Relaxed structures: SiO2

In SiO2, a fraction x of the Si atoms was replaced by C. Every composition used one cell of 12 atoms with 4 of these sites, and the atoms and the lattice relaxed.

SiO2 (P1), relaxed in r2SCAN (VASP):
12
Lattice="4.9086 0.0175 -0.3068 -1.5437 6.9216 0.2251 -1.1563 -3.5383 6.029" pbc="T T T"
Si 4.709 0.069 -0.208
O 1.926 5.955 0.078
O 4.24 1.472 0.434
O 0.187 3.962 0.533
O 1.091 -0.475 0.919
Si 0.769 5.397 1.053
Si -0.314 2.787 1.555
O 3.305 3.329 2.044
O 1.419 5.106 2.523
O 0.88 2.534 2.63
Si 2.023 3.648 2.953
O 2.428 3.649 4.503

SiO2 (P1), relaxed in WC (SIESTA):
12
Lattice="4.9029 0.0082 -0.3254 -1.5556 6.9166 0.2282 -1.1712 -3.5343 6.0299" pbc="T T T"
Si 4.705 0.05 -0.22
O 1.909 5.902 0.013
O 4.153 1.453 0.406
O 0.191 3.943 0.487
O 1.095 -0.445 0.98
Si 0.754 5.388 1.051
Si -0.325 2.783 1.544
O 3.282 3.372 1.997
O 0.865 2.489 2.644
O 1.381 5.124 2.554
Si 1.999 3.644 2.947
O 2.478 3.636 4.498

Si3CO8 (C2), relaxed in r2SCAN (VASP):
{"group": "C2", "cell": {"a": 7.026, "b": 11.162, "c": 4.646, "beta": 112.4}, "sites": [["C", "2b", 0, 0.0149, 0.5], ["O", "2a", 0, 0.4521, 0], ["O", "2b", 0, 0.3534, 0.5], ["O", "4c", 0.0843, 0.0832, 0.7687], ["O", "4c", 0.1531, 0.9451, 0.4675], ["O", "4c", 0.1911, 0.2449, 0.1995], ["Si", "2a", 0, 0.1573, 0], ["Si", "4c", 0.1413, 0.3769, 0.3067]]}

Si3CO8 (C2), relaxed in HSE06 (VASP):
{"group": "C2", "cell": {"a": 7.034, "b": 11.163, "c": 4.652, "beta": 112.25}, "sites": [["C", "2b", 0, 0.0145, 0.5], ["O", "2a", 0, 0.452, 0], ["O", "2b", 0, 0.3549, 0.5], ["O", "4c", 0.081, 0.0825, 0.767], ["O", "4c", 0.1535, 0.9448, 0.4724], ["O", "4c", 0.1897, 0.2452, 0.1981], ["Si", "2a", 0, 0.1572, 0], ["Si", "4c", 0.1407, 0.3771, 0.3056]]}

Si3CO8 (C2), relaxed in WC (SIESTA):
{"group": "C2", "cell": {"a": 6.958, "b": 11.149, "c": 4.615, "beta": 112.48}, "sites": [["C", "2b", 0, 0.0162, 0.5], ["O", "2a", 0, 0.4559, 0], ["O", "2b", 0, 0.3447, 0.5], ["O", "4c", 0.0954, 0.0846, 0.7705], ["O", "4c", 0.1504, 0.9462, 0.4487], ["O", "4c", 0.2001, 0.2445, 0.1976], ["Si", "2a", 0, 0.1575, 0], ["Si", "4c", 0.144, 0.3765, 0.3072]]}

SiCO4 (P1), relaxed in r2SCAN (VASP):
12
Lattice="4.4115 -0.0324 -0.2154 -1.4779 5.9881 -0.2383 -0.9168 -3.4073 5.6279" pbc="T T T"
C 4.204 -0.009 -0.12
O 0.25 3.029 0.173
O 3.521 1.063 0.506
Si 0.615 4.593 0.582
O 0.813 -0.412 0.893
C -0.272 2.242 1.214
O -1.262 2.98 1.809
O 0.712 1.927 2.145
O 2.697 -1.485 2.333
Si 1.839 3.057 2.519
O -2.08 2.963 4.263
O 0.829 1.608 5.104

SiCO4 (P1), relaxed in HSE06 (VASP):
12
Lattice="4.4189 -0.0299 -0.2155 -1.4763 5.9852 -0.226 -0.9203 -3.3952 5.6288" pbc="T T T"
C 4.203 0.002 -0.12
O 0.239 3.037 0.191
O 3.546 1.071 0.512
Si 0.613 4.597 0.592
O 0.808 -0.414 0.877
C -0.262 2.242 1.224
O -1.245 2.961 1.842
O 0.73 1.928 2.133
O 2.704 -1.488 2.322
Si 1.849 3.055 2.524
O -2.107 2.976 4.275
O 0.825 1.638 5.126

SiCO4 (P1), relaxed in WC (SIESTA):
12
Lattice="4.363 -0.0504 -0.1955 -1.4897 5.9976 -0.2923 -0.8699 -3.4519 5.5838" pbc="T T T"
C 4.193 -0.047 -0.101
O 0.303 2.986 0.125
O 3.445 1.026 0.461
Si 0.61 4.581 0.558
O 0.833 -0.378 0.959
C -0.309 2.24 1.155
O 3.03 2.988 1.43
O 0.596 1.922 2.179
O 2.661 -1.471 2.405
Si 1.78 3.041 2.485
O -1.94 2.886 4.168
O 0.886 1.499 4.999

SiC3O8 (C2), relaxed in r2SCAN (VASP):
{"group": "C2", "cell": {"a": 5.876, "b": 11.081, "c": 4.1, "beta": 116.06}, "sites": [["C", "2b", 0, 0.015, 0.5], ["C", "4c", 0.142, 0.3706, 0.3215], ["O", "2a", 0, 0.4362, 0], ["O", "2b", 0, 0.3254, 0.5], ["O", "4c", 0.1233, 0.0855, 0.7994], ["O", "4c", 0.1741, 0.9444, 0.4303], ["O", "4c", 0.2329, 0.2645, 0.2435], ["Si", "2a", 0, 0.1714, 0]]}

SiC3O8 (C2), relaxed in HSE06 (VASP):
{"group": "C2", "cell": {"a": 5.884, "b": 11.055, "c": 4.098, "beta": 116.07}, "sites": [["C", "2b", 0, 0.0143, 0.5], ["C", "4c", 0.1407, 0.3709, 0.3207], ["O", "2a", 0, 0.4355, 0], ["O", "2b", 0, 0.3274, 0.5], ["O", "4c", 0.1213, 0.0849, 0.7984], ["O", "4c", 0.1744, 0.9443, 0.4344], ["O", "4c", 0.2305, 0.2647, 0.2446], ["Si", "2a", 0, 0.1712, 0]]}

SiC3O8 (C2), relaxed in WC (SIESTA):
{"group": "C2", "cell": {"a": 5.859, "b": 11.124, "c": 4.055, "beta": 116.21}, "sites": [["C", "2b", 0, 0.0151, 0.5], ["C", "4c", 0.1446, 0.3703, 0.324], ["O", "2a", 0, 0.4371, 0], ["O", "2b", 0, 0.322, 0.5], ["O", "4c", 0.1324, 0.0856, 0.8042], ["O", "4c", 0.1713, 0.9444, 0.4192], ["O", "4c", 0.2402, 0.2652, 0.2447], ["Si", "2a", 0, 0.1724, 0]]}

CO2 (C2), relaxed in r2SCAN (VASP):
{"group": "C2", "cell": {"a": 6.043, "b": 9.994, "c": 4.001, "beta": 114.24}, "sites": [["C", "2a", 0, 0.9909, 0], ["C", "2b", 0, 0.141, 0.5], ["C", "4c", 0.1311, 0.3435, 0.8125], ["O", "2a", 0, 0.2989, 0], ["O", "2b", 0, 0.4194, 0.5], ["O", "4c", 0.1119, 0.0646, 0.3168], ["O", "4c", 0.1752, 0.914, 0.9416], ["O", "4c", 0.2023, 0.2206, 0.7142]]}

CO2 (C2), relaxed in HSE06 (VASP):
{"group": "C2", "cell": {"a": 6.043, "b": 9.946, "c": 3.994, "beta": 114.24}, "sites": [["C", "2a", 0, 0.1694, 0], ["C", "2b", 0, 0.019, 0.5], ["C", "4c", 0.1305, 0.3721, 0.3114], ["O", "2a", 0, 0.4475, 0], ["O", "2b", 0, 0.3292, 0.5], ["O", "4c", 0.1097, 0.093, 0.816], ["O", "4c", 0.1752, 0.9422, 0.4457], ["O", "4c", 0.2, 0.2491, 0.2138]]}

CO2 (C2), relaxed in WC (SIESTA):
{"group": "C2", "cell": {"a": 6.03, "b": 10.035, "c": 4.0, "beta": 114.48}, "sites": [["C", "2a", 0, 0.9913, 0], ["C", "2b", 0, 0.1415, 0.5], ["C", "4c", 0.132, 0.3433, 0.8137], ["O", "2a", 0, 0.2959, 0], ["O", "2b", 0, 0.4204, 0.5], ["O", "4c", 0.1162, 0.065, 0.3192], ["O", "4c", 0.1742, 0.9143, 0.9346], ["O", "4c", 0.2057, 0.2206, 0.7151]]}
